Relaxed structures: BiTe

Biaxial strain was applied to BiTe in the (0001) plane. Positive strain is tensile. The atoms and the rest of the lattice relaxed, so that the only stress is the imposed one.

BiTe (R-3m), unstable to distortion according to a learned potential, relaxed in PBE (VASP):
{"group": "R-3m", "cell": {"a": 4.838, "c": 9.986}, "sites": [["Bi", "3b", 0, 0, 0.5], ["Te", "3a", 0, 0, 0]]}

BiTe (R-3m), -1% biaxial strain in the (0001) plane, relaxed in PBE (VASP):
{"group": "R-3m", "cell": {"a": 4.789, "c": 10.163}, "sites": [["Bi", "3b", 0, 0, 0.5], ["Te", "3a", 0, 0, 0]]}

BiTe (R-3m), -0.5% biaxial strain in the (0001) plane, relaxed in PBE (VASP):
{"group": "R-3m", "cell": {"a": 4.814, "c": 10.067}, "sites": [["Bi", "3b", 0, 0, 0.5], ["Te", "3a", 0, 0, 0]]}

BiTe (R-3m), +0.5% biaxial strain in the (0001) plane, relaxed in PBE (VASP):
{"group": "R-3m", "cell": {"a": 4.862, "c": 9.911}, "sites": [["Bi", "3b", 0, 0, 0.5], ["Te", "3a", 0, 0, 0]]}

BiTe (R-3m), +1% biaxial strain in the (0001) plane, relaxed in PBE (VASP):
{"group": "R-3m", "cell": {"a": 4.886, "c": 9.833}, "sites": [["Bi", "3b", 0, 0, 0.5], ["Te", "3a", 0, 0, 0]]}

BiTe (R-3m), +1% biaxial strain in the (0001) plane, other dimensions held, relaxed in PBE (VASP):
{"group": "R-3m", "cell": {"a": 4.886, "c": 9.986}, "sites": [["Bi", "3b", 0, 0, 0.5], ["Te", "3a", 0, 0, 0]]}
